Computed properties of Ir6PbGe (P-6m2)

This crystal was derived from Rh6PbGe (P-6m2; itself made from Rh3Ge by substitution) by replacing Rh by Ir.

How was it computed?
The geometry is from PBE (GPAW, 550 eV cutoff) under symmetry constraints. Single-point runs followed with r2SCAN (VASP). Values from the machine-learned potential SevenNet-l3i5 follow a separate relaxation.

Computing times, on virtual CPUs of a shared server
Method | k-points | One run
PBE (GPAW) | 8×8×9 | 2.6 min on 2 CPUs
r2SCAN (VASP) | 8×8×9 | not given
SevenNet-l3i5 | n/a | under 1 s on 1 CPU
One run is the wall time to compute the 8-atom cell from scratch, at fixed geometry with those k-points, plus any analysis of its bands, orbitals and charges, which differs between methods.

A machine-learned potential finds that this structure, once disturbed, distorts and gains at least 40 meV per atom. The density of states is a broadened average over interpolated bands, and can be 20% or more from the value at the Fermi level itself.

Where are the atoms?
The crystal is hexagonal (P-6m2). Its primitive cell in POSCAR format:
Ir6PbGe
1.0
5.6841 0 0
-2.842 4.9226 0
0 0 4.4713
Ge Ir Pb
1 6 1
Direct
0.6667 0.3333 0
0.832 0.168 0.5
0.832 0.664 0.5
0.336 0.168 0.5
0.1581 0.8419 0
0.1581 0.3161 0
0.6839 0.8419 0
0.3333 0.6667 0.5

What does the calculation predict?
Property | Method and value
Formation energy (eV/atom) | PBE gives 0.332, SevenNet-l3i5 gives 0.273
Volume per atom (Å³) | PBE gives 15.64, SevenNet-l3i5 gives 15.64
Bulk modulus (GPa) | SevenNet-l3i5 gives 179
Density of states at E_F (states/eV per atom) | PBE gives 0.64, r2SCAN gives 0.57

It has no band gap in PBE, and the states at the Fermi level are mainly Ir d.

What is known of its stability?
At 0 K, SevenNet-l3i5 finds it unstable, with imaginary vibration at the zone centre (down to 42i cm⁻¹). In PBE it is unstable against its elements.